Relaxed structures: Hf2TaC3

In Hf2TaC3, every Ta atom was replaced by Ti or Zr. Each began in the structure of Hf2TaC3, and the atoms and the lattice relaxed within its symmetry.

Hf2TaC3 (I4/mmm), relaxed in LDA (Quantum ESPRESSO):
{"group": "I4/mmm", "cell": {"a": 3.197, "c": 13.534}, "sites": [["C", "2b", 0, 0, 0.5], ["C", "4e", 0, 0, 0.1634], ["Hf", "4e", 0, 0, 0.3337], ["Ta", "2a", 0, 0, 0]]}

Hf2TaC3 (I4/mmm), relaxed in rSCAN (GPAW):
{"group": "I4/mmm", "cell": {"a": 3.237, "c": 13.695}, "sites": [["C", "2b", 0, 0, 0.5], ["C", "4e", 0, 0, 0.1631], ["Hf", "4e", 0, 0, 0.3338], ["Ta", "2a", 0, 0, 0]]}

Hf2TiC3 (I4/mmm), relaxed in PBE (VASP):
{"group": "I4/mmm", "cell": {"a": 3.229, "c": 13.634}, "sites": [["C", "2b", 0, 0, 0.5], ["C", "4e", 0, 0, 0.1627], ["Hf", "4e", 0, 0, 0.3359], ["Ti", "2a", 0, 0, 0]]}

Hf2TiC3 (I4/mmm), relaxed in LDA (Quantum ESPRESSO):
{"group": "I4/mmm", "cell": {"a": 3.18, "c": 13.424}, "sites": [["C", "2b", 0, 0, 0.5], ["C", "4e", 0, 0, 0.1626], ["Hf", "4e", 0, 0, 0.3358], ["Ti", "2a", 0, 0, 0]]}

Hf2TiC3 (I4/mmm), relaxed in rSCAN (GPAW):
{"group": "I4/mmm", "cell": {"a": 3.223, "c": 13.61}, "sites": [["C", "2b", 0, 0, 0.5], ["C", "4e", 0, 0, 0.1626], ["Hf", "4e", 0, 0, 0.336], ["Ti", "2a", 0, 0, 0]]}

Hf2ZrC3 (I4/mmm), relaxed in PBE (VASP):
{"group": "I4/mmm", "cell": {"a": 3.301, "c": 14.005}, "sites": [["C", "2b", 0, 0, 0.5], ["C", "4e", 0, 0, 0.1676], ["Hf", "4e", 0, 0, 0.3329], ["Zr", "2a", 0, 0, 0]]}

Hf2ZrC3 (I4/mmm), held on the lattice of Hf2TaC3, relaxed in PBE (VASP):
{"group": "I4/mmm", "cell": {"a": 3.244, "c": 13.731}, "sites": [["C", "2b", 0, 0, 0.5], ["C", "4e", 0, 0, 0.1675], ["Hf", "4e", 0, 0, 0.333], ["Zr", "2a", 0, 0, 0]]}
